Relaxed structures: NbPt

In NbPt, every Pt atom was replaced by Ni, Pd or Au. Each began in the structure of NbPt, and the atoms and the lattice relaxed within its symmetry.

NbPt (Pmma), relaxed in LDA (VASP):
{"group": "Pmma", "cell": {"a": 4.566, "b": 2.76, "c": 4.973}, "sites": [["Nb", "2e", 0.25, 0, 0.8224], ["Pt", "2f", 0.25, 0.5, 0.3269]]}

NbPt (Pmma), relaxed in r2SCAN+rVV10 (our DFT code):
{"group": "Pmma", "cell": {"a": 4.612, "b": 2.779, "c": 5.017}, "sites": [["Nb", "2e", 0.25, 0, 0.8211], ["Pt", "2f", 0.25, 0.5, 0.3264]]}

NbPt (Pmma), relaxed in HSE06 (our DFT code):
{"group": "Pmma", "cell": {"a": 4.614, "b": 2.764, "c": 5.023}, "sites": [["Nb", "2e", 0.25, 0, 0.8201], ["Pt", "2f", 0.25, 0.5, 0.3267]]}

NbNi (Pmma), unstable to distortion according to a learned potential, relaxed in LDA (VASP):
{"group": "Pmma", "cell": {"a": 4.292, "b": 2.673, "c": 4.696}, "sites": [["Nb", "2e", 0.25, 0, 0.8054], ["Ni", "2f", 0.25, 0.5, 0.333]]}

NbNi (Pmma), unstable to distortion according to a learned potential, relaxed in HSE06 (our DFT code):
{"group": "Pmma", "cell": {"a": 4.346, "b": 2.662, "c": 4.816}, "sites": [["Nb", "2e", 0.25, 0, 0.8022], ["Ni", "2f", 0.25, 0.5, 0.3357]]}

NbPd (Pmma), unstable to distortion according to a learned potential, relaxed in LDA (VASP):
{"group": "Pmma", "cell": {"a": 4.52, "b": 2.759, "c": 4.962}, "sites": [["Nb", "2e", 0.25, 0, 0.822], ["Pd", "2f", 0.25, 0.5, 0.3313]]}

NbPd (Pmma), unstable to distortion according to a learned potential, relaxed in HSE06 (our DFT code):
{"group": "Pmma", "cell": {"a": 4.558, "b": 2.777, "c": 5.048}, "sites": [["Nb", "2e", 0.25, 0, 0.8215], ["Pd", "2f", 0.25, 0.5, 0.3328]]}

NbAu (Pmma), relaxed in PBEsol (our DFT code):
{"group": "Pmma", "cell": {"a": 4.667, "b": 2.828, "c": 5.121}, "sites": [["Au", "2f", 0.25, 0.5, 0.3386], ["Nb", "2e", 0.25, 0, 0.8354]]}

NbAu (Pmma), relaxed in LDA (VASP):
{"group": "Pmma", "cell": {"a": 4.64, "b": 2.806, "c": 5.093}, "sites": [["Au", "2f", 0.25, 0.5, 0.3388], ["Nb", "2e", 0.25, 0, 0.8357]]}

NbAu (Pmma), relaxed in OFR2 (VASP):
{"group": "Pmma", "cell": {"a": 4.665, "b": 2.839, "c": 5.127}, "sites": [["Au", "2f", 0.25, 0.5, 0.3384], ["Nb", "2e", 0.25, 0, 0.8356]]}

NbAu (Pmma), relaxed in r2SCAN+rVV10 (our DFT code):
{"group": "Pmma", "cell": {"a": 4.677, "b": 2.845, "c": 5.146}, "sites": [["Au", "2f", 0.25, 0.5, 0.339], ["Nb", "2e", 0.25, 0, 0.8357]]}

NbAu (Pmma), relaxed in HSE06 (our DFT code):
{"group": "Pmma", "cell": {"a": 4.687, "b": 2.829, "c": 5.181}, "sites": [["Au", "2f", 0.25, 0.5, 0.3395], ["Nb", "2e", 0.25, 0, 0.8353]]}

NbAu (Pmma), held on the lattice of NbPt, relaxed in r2SCAN (our DFT code):
{"group": "Pmma", "cell": {"a": 4.625, "b": 2.788, "c": 5.034}, "sites": [["Au", "2f", 0.25, 0.5, 0.3392], ["Nb", "2e", 0.25, 0, 0.8358]]}

NbAu (Pmma), held on the lattice of NbPt, relaxed in PBEsol (our DFT code):
{"group": "Pmma", "cell": {"a": 4.591, "b": 2.774, "c": 4.997}, "sites": [["Au", "2f", 0.25, 0.5, 0.3387], ["Nb", "2e", 0.25, 0, 0.8354]]}

NbAu (Pmma), held on the lattice of NbPt, relaxed in LDA (VASP):
{"group": "Pmma", "cell": {"a": 4.566, "b": 2.76, "c": 4.973}, "sites": [["Au", "2f", 0.25, 0.5, 0.3387], ["Nb", "2e", 0.25, 0, 0.8355]]}

NbAu (Pmma), held on the lattice of NbPt, relaxed in HSE06 (our DFT code):
{"group": "Pmma", "cell": {"a": 4.615, "b": 2.764, "c": 5.023}, "sites": [["Au", "2f", 0.25, 0.5, 0.3398], ["Nb", "2e", 0.25, 0, 0.8352]]}
